Relaxed structures: Ti3V2C2N3

Shear strain was applied to Ti3V2C2N3 between [0001] and [1-100]. The strain is the decrease of the right angle between them, in hundredths of a radian. Only the atoms relaxed in the strained cells.

Ti3V2C2N3 (R3m), relaxed in r2SCAN (VASP):
{"group": "R3m", "cell": {"a": 2.983, "c": 36.39}, "sites": [["C", "3a", 0, 0, 0.1014], ["C", "3a", 0, 0, 0.9011], ["N", "3a", 0, 0, 0.2999], ["N", "3a", 0, 0, 0.4999], ["N", "3a", 0, 0, 0.6989], ["Ti", "3a", 0, 0, 0.2008], ["Ti", "3a", 0, 0, 0.4015], ["Ti", "3a", 0, 0, 0.9982], ["V", "3a", 0, 0, 0.5994], ["V", "3a", 0, 0, 0.7989]]}

Ti3V2C2N3 (R3m), +1.8% shear strain between [0001] and [1-100], relaxed in LDA (VASP):
{"group": "Cm", "cell": {"a": 5.089, "b": 2.938, "c": 12.049, "beta": 97.06}, "sites": [["C", "2a", 0.0988, 0, 0.2966], ["C", "2a", 0.3987, 0.5, 0.6955], ["N", "2a", 0, 0.5, 0.5009], ["N", "2a", 0.2005, 0.5, 0.1017], ["N", "2a", 0.3007, 0, 0.9026], ["Ti", "2a", 0.0016, 0, 0.0047], ["Ti", "2a", 0.098, 0.5, 0.7968], ["Ti", "2a", 0.2982, 0.5, 0.3987], ["V", "2a", 0.2022, 0, 0.6019], ["V", "2a", 0.4014, 0, 0.2006]]}

Ti3V2C2N3 (R3m), +3.6% shear strain between [0001] and [1-100], relaxed in LDA (VASP):
{"group": "Cm", "cell": {"a": 5.09, "b": 2.938, "c": 12.02, "beta": 96.05}, "sites": [["C", "2a", 0.0987, 0, 0.2966], ["C", "2a", 0.399, 0.5, 0.6955], ["N", "2a", 0.2005, 0.5, 0.1017], ["N", "2a", 0.3005, 0, 0.9025], ["N", "2a", 0.4997, 0, 0.5009], ["Ti", "2a", 0.0016, 0, 0.0047], ["Ti", "2a", 0.0969, 0.5, 0.7968], ["Ti", "2a", 0.2967, 0.5, 0.3986], ["V", "2a", 0.2038, 0, 0.602], ["V", "2a", 0.4026, 0, 0.2007]]}

Ti3V2C2N3 (R3m), +5.4% shear strain between [0001] and [1-100], relaxed in LDA (VASP):
{"group": "Cm", "cell": {"a": 5.091, "b": 2.938, "c": 11.992, "beta": 95.03}, "sites": [["C", "2a", 0.0987, 0, 0.2966], ["C", "2a", 0.3993, 0.5, 0.6955], ["N", "2a", 0.2005, 0.5, 0.1017], ["N", "2a", 0.3002, 0, 0.9025], ["N", "2a", 0.4994, 0, 0.5009], ["Ti", "2a", 0.0015, 0, 0.0046], ["Ti", "2a", 0.0959, 0.5, 0.7966], ["Ti", "2a", 0.2951, 0.5, 0.3985], ["V", "2a", 0.2057, 0, 0.6022], ["V", "2a", 0.4039, 0, 0.2009]]}

Ti3V2C2N3 (R3m), +5.4% shear strain between [0001] and [1-100], relaxed in r2SCAN (VASP):
{"group": "Cm", "cell": {"a": 5.169, "b": 2.983, "c": 12.164, "beta": 95.04}, "sites": [["C", "2a", 0.0987, 0, 0.2967], ["C", "2a", 0.4, 0.5, 0.6958], ["N", "2a", 0.1994, 0.5, 0.1003], ["N", "2a", 0.3005, 0, 0.9032], ["N", "2a", 0.499, 0, 0.5004], ["Ti", "2a", 0.0012, 0, 0.0051], ["Ti", "2a", 0.0948, 0.5, 0.7954], ["Ti", "2a", 0.2935, 0.5, 0.3975], ["V", "2a", 0.2078, 0, 0.6036], ["V", "2a", 0.4052, 0, 0.2021]]}
